Crystal record: Mn3Co3GaPb (P4mm)

This crystal was derived from Mn3Co3GaGe (P4mm; itself made from Fe3Ga by substitution) by replacing Ge by Pb.

How was it computed?
The geometry is from PBEsol (GPAW, 650 eV cutoff) under symmetry constraints. Single-point runs followed with r2SCAN (VASP). Values from the machine-learned potential SevenNet-l3i5 follow a separate relaxation.

Computing times, on virtual CPUs of a shared server
Method | k-points | One run
PBEsol (GPAW) | 10×10×6 | 4.5 min on 8 CPUs
r2SCAN (VASP) | 10×10×6 | not given
SevenNet-l3i5 | n/a | under 1 s on 1 CPU
One run is the wall time to compute the 8-atom cell from scratch, at fixed geometry with those k-points, plus any analysis of its bands, orbitals and charges, which differs between methods.

The formation energy's elemental references include antiferromagnetic fcc Mn. Bulk Mn3Co3GaPb was computed with parallel spins. At its relaxed geometry under PBEsol, one antiparallel start ends within 15 meV per magnetic atom, so the true order is left open.

Where are the atoms?
{"space_group": "P4mm (No. 99)", "abc_angstrom": [3.888, 3.888, 6.855], "angles": [90, 90, 90], "sites": [["Mn", "2c", 0, 0.5, 0.2234], ["Mn", "1b", 0.5, 0.5, 0.5196], ["Co", "1b", 0.5, 0.5, 0.9974], ["Co", "2c", 0, 0.5, 0.7719], ["Ga", "1a", 0, 0, 0.9866], ["Pb", "1a", 0, 0, 0.5059]]}

What does the calculation predict?
Property | PBEsol | SevenNet-l3i5 | r2SCAN
Formation energy (eV/atom) | 0.199 | 0.172 | n/a
Spin moment per atom (μB) | 1.51 | n/a | 1.81
Volume per atom (Å³) | 12.95 | 13.26 | n/a
Bulk modulus (GPa) | n/a | 84 | n/a

It has no band gap in PBEsol, and the states at the Fermi level are mainly Co d and Mn d. Local-orbital LDA in the program CP2K has no result, as it didn't converge within the allowed steps.

What is known of its stability?
At 0 K, SevenNet-l3i5 finds no imaginary vibration in a supercell of 32 atoms. In PBEsol it is unstable against its elements.